Relaxed structures: Ga2NP

In Ga2NP, every P atom was replaced by As or Sb. Each began in the structure of Ga2NP, and the atoms and the lattice relaxed within its symmetry.

Ga2NAs (Cm), relaxed in PBEsol (VASP):
{"group": "Cm", "cell": {"a": 18.629, "b": 3.568, "c": 5.897, "beta": 90.2}, "sites": [["As", "2a", 0.1163, 0, 0.1282], ["As", "2a", 0.2242, 0, 0.6273], ["As", "2a", 0.4403, 0, 0.1287], ["Ga", "2a", 0.0547, 0.5, 0.9527], ["Ga", "2a", 0.0916, 0, 0.53], ["Ga", "2a", 0.2417, 0, 0.0387], ["Ga", "2a", 0.2948, 0.5, 0.4636], ["Ga", "2a", 0.3762, 0.5, 0.9593], ["Ga", "2a", 0.4403, 0, 0.5445], ["N", "2a", 0.0442, 0.5, 0.6242], ["N", "2a", 0.2857, 0.5, 0.1279], ["N", "2a", 0.3899, 0.5, 0.6249]]}

Ga2NSb (Cm), relaxed in PBEsol (VASP):
{"group": "Cm", "cell": {"a": 19.747, "b": 3.64, "c": 6.197, "beta": 90.59}, "sites": [["Ga", "2a", 0.0548, 0.5, 0.9292], ["Ga", "2a", 0.0797, 0, 0.5343], ["Ga", "2a", 0.2501, 0, 0.052], ["Ga", "2a", 0.3032, 0.5, 0.4506], ["Ga", "2a", 0.3722, 0.5, 0.9451], ["Ga", "2a", 0.4371, 0, 0.5644], ["N", "2a", 0.0371, 0.5, 0.6215], ["N", "2a", 0.2911, 0.5, 0.1304], ["N", "2a", 0.3888, 0.5, 0.6281], ["Sb", "2a", 0.1204, 0, 0.1312], ["Sb", "2a", 0.2223, 0, 0.6283], ["Sb", "2a", 0.4433, 0, 0.1351]]}

Ga2NAs (Cm), held on the lattice of Ga2NP, relaxed in PBEsol (VASP):
{"group": "Cm", "cell": {"a": 18.188, "b": 3.501, "c": 5.77, "beta": 90.12}, "sites": [["As", "2a", 0.117, 0, 0.1303], ["As", "2a", 0.2231, 0, 0.628], ["As", "2a", 0.4407, 0, 0.1303], ["Ga", "2a", 0.0557, 0.5, 0.9527], ["Ga", "2a", 0.0911, 0, 0.531], ["Ga", "2a", 0.2423, 0, 0.0386], ["Ga", "2a", 0.294, 0.5, 0.4635], ["Ga", "2a", 0.3767, 0.5, 0.9583], ["Ga", "2a", 0.4396, 0, 0.5445], ["N", "2a", 0.0443, 0.5, 0.6223], ["N", "2a", 0.2853, 0.5, 0.1273], ["N", "2a", 0.3901, 0.5, 0.6232]]}
